Computed properties of Ta2Nb2AsP7 (P1)

This crystal was derived from TaNbAs4 (Cm) by replacing 87.5% of the As by P in an ordered pattern.

r2SCAN: meta-GGA DFT (our DFT code), gave the structure
PBEsol: plane-wave DFT (our DFT code), relaxed for itself
PET-OMat-S: machine-learned potential, relaxed for itself

Computing times, on virtual CPUs of a shared AMD EPYC server
Method | k-points | One run
r2SCAN (our DFT code) | 5×4×4 | 2.3 min on 1 CPU
PBEsol (our DFT code) | 5×4×4 | 63 s on 1 CPU
SCAN (VASP) | 5×4×4 | not given
TM (VASP) | 5×4×4 | not given
HSE06 (VASP) | 3×2×2 | not given
HISS (our DFT code) | 3×3×3 | 2 min on 1 CPU
PET-OMat-S | n/a | under 1 s on 1 CPU
PBEsol+DMFT (w2dynamics) | 8×6×6 | not given
One run is the wall time to compute the 12-atom cell from scratch, at fixed geometry with those k-points, plus any analysis of its bands, orbitals and charges, which differs between methods. Semilocal runs correct the energies, forces and stresses of HISS (our DFT code) for a coarse k-mesh, and a single run's time leaves them out. DMFT's k-points and times are for primitive cells, which can have fewer atoms, and one run covers its bands and all the iterations of its loop.

The formation energy's elemental references include orthorhombic P.

The crystal is triclinic, P1 (No. 1), with a = 4.754 Å, b = 6.613 Å, c = 6.876 Å, α = 103.9°, β = 91.3°, γ = 110.3°. Its sites are P (0.620, 0.322, 0.670), (0.646, 0.830, 0.669), (0.140, 0.216, 0.724), (0.171, 0.866, 0.294), (0.169, 0.367, 0.296), (0.588, 0.672, 0.095), (0.586, 0.170, 0.097); As (0.147, 0.716, 0.721); Nb (0.761, 0.040, 0.396), (0.757, 0.537, 0.392); Ta (0.000, 0.002, 0.000), (0.998, 0.496, 0.998).

Property | Method and value
Formation energy (eV/atom) | r2SCAN gives −0.733, PBEsol gives −0.756, PET-OMat-S gives −0.599
Volume per atom (Å³) | r2SCAN gives 16.28, PBEsol gives 15.86, PET-OMat-S gives 16.50
Bulk modulus (GPa) | r2SCAN gives 162, PBEsol gives 167, PET-OMat-S gives 135
Shear modulus (GPa) | r2SCAN gives 114, PBEsol gives 113, PET-OMat-S gives 82
Debye temperature from elasticity (K) | r2SCAN gives 520, PBEsol gives 515, PET-OMat-S gives 442

It has no band gap in r2SCAN. It has none in HISS either. Dynamical mean-field theory (PBEsol+DMFT in w2dynamics; U = 3 eV and J = 0.48 eV on Nb d; a static U of 2 eV on As p and 2 eV on P p) describes the paramagnet at 600 K. Such results depend on U and J, and some true Mott insulators stay metals. The paramagnet is a Fermi liquid. It has a mass enhancement of 1.0 and no large unscreened d moment.

At 0 K, PBEsol finds no imaginary vibration at the zone centre. Its r2SCAN energy of mixing from TaNbAs4 and TaNbP4 in the Cm structure is +8 meV/atom.